Crystal record: Cs2PbCdBr5Cl (P4/mmm)

This crystal was derived from Cs2PbCdCl6 (P4/mmm; itself made from CsPbCl3 by substitution) by replacing 83.3% of the Cl by Br in an ordered pattern.

Method
We optimised the atoms and lattice with plane-wave PBE in VASP, keeping the symmetry. We then ran the hybrid HSE06@PBE (GPAW) on the result. For comparison we relaxed it with the machine-learned potential PET-OMat-S.

Computing times, on virtual CPUs of a shared server
Method | k-points | One run
PBE (VASP) | 3×3×5 | not given
HSE06@PBE (GPAW) | 2×2×3 | 83 s on 4 CPUs
PET-OMat-S | n/a | under 1 s on 1 CPU
One run is the wall time to compute the 10-atom cell from scratch, at fixed geometry with those k-points, plus any analysis of its bands, orbitals and charges, which differs between methods.

A machine-learned potential finds that this structure, once disturbed, distorts and gains at least 18 meV per atom. The HSE06@PBE k-mesh misses a band edge, which was reached by a step of 0.31 eV along the PBE bands. Spin-orbit coupling is left out of the properties listed below, though the crystal holds Pb. The formation energy's elemental references include the Br2 molecule.

Structure
The crystal is tetragonal, P4/mmm (No. 123), with a = 8.149 Å, c = 5.789 Å. Its sites are Br 4k (0.239, 0.239, 1/2), 1c (1/2, 1/2, 0); Cl 1a (0, 0, 0); Cd 1b (0, 0, 1/2); Cs 2f (0, 1/2, 0); Pb 1d (1/2, 1/2, 1/2).

Stability
At 0 K, PET-OMat-S finds it unstable, with imaginary vibration at the zone centre (down to 76i cm⁻¹).

Properties
Property | Method and value
Band gap (eV) | PBE gives 1.45, HSE06@PBE gives 2.18
Formation energy (eV/atom) | PBE gives −1.377, PET-OMat-S gives −1.440
Volume per atom (Å³) | PBE gives 38.44, PET-OMat-S gives 38.53
Bulk modulus (GPa) | PET-OMat-S gives 22
Harmonic-mean electron mass (m_e) | PBE gives 0.321
Harmonic-mean hole mass (m_e) | PBE gives 0.34

In PBE the gap is indirect; the valence edge is mainly Br p and Pb s; the conduction edge is mainly Cd s and Pb p.